Relaxed structures: FePdSi4

One point defect at a time was put into FePdSi4: Pd-on-Fe antisite; Pd vacancy. The perfect cell has 24 atoms. Its lattice was held, and the atoms relaxed.

A neutral Pd-on-Fe antisite in FePdSi4 (R-3m), 24-atom cell, relaxed in r2SCAN (VASP):
{"group": "R-3m", "cell": {"a": 7.5, "c": 20.934}, "sites": [["Fe", "9e", 0, 0.5, 0], ["Pd", "3a", 0, 0, 0], ["Pd", "3b", 0, 0, 0.5], ["Pd", "9d", 0, 0.5, 0.5], ["Si", "6c", 0, 0, 0.1145], ["Si", "6c", 0, 0, 0.3729], ["Si", "18h", 0.0038, 0.5019, 0.108], ["Si", "18h", 0.0166, 0.5083, 0.3765]]}

A neutral Pd-on-Fe antisite in FePdSi4 (R-3m), 24-atom cell, relaxed in PBEsol (VASP):
{"group": "R-3m", "cell": {"a": 7.529, "c": 20.628}, "sites": [["Fe", "9e", 0, 0.5, 0], ["Pd", "3a", 0, 0, 0], ["Pd", "3b", 0, 0, 0.5], ["Pd", "9d", 0, 0.5, 0.5], ["Si", "6c", 0, 0, 0.1163], ["Si", "6c", 0, 0, 0.3728], ["Si", "18h", 0.0031, 0.5015, 0.11], ["Si", "18h", 0.0168, 0.5084, 0.3753]]}

A neutral Pd vacancy in FePdSi4 (R-3m), 24-atom cell, relaxed in r2SCAN (VASP):
{"group": "R-3m", "cell": {"a": 7.5, "c": 20.934}, "sites": [["Fe", "3b", 0, 0, 0.5], ["Fe", "9d", 0, 0.5, 0.5], ["Pd", "9e", 0, 0.5, 0], ["Si", "6c", 0, 0, 0.1184], ["Si", "6c", 0, 0, 0.3945], ["Si", "18h", 0.0019, 0.5009, 0.3932], ["Si", "18h", 0.0029, 0.5014, 0.8725]]}

A neutral Pd vacancy in FePdSi4 (R-3m), 24-atom cell, relaxed in PBEsol (VASP):
{"group": "R-3m", "cell": {"a": 7.529, "c": 20.628}, "sites": [["Fe", "3b", 0, 0, 0.5], ["Fe", "9d", 0, 0.5, 0.5], ["Pd", "9e", 0, 0.5, 0], ["Si", "6c", 0, 0, 0.1241], ["Si", "6c", 0, 0, 0.3921], ["Si", "18h", 0.0026, 0.5013, 0.8724], ["Si", "18h", 0.0076, 0.5038, 0.6102]]}
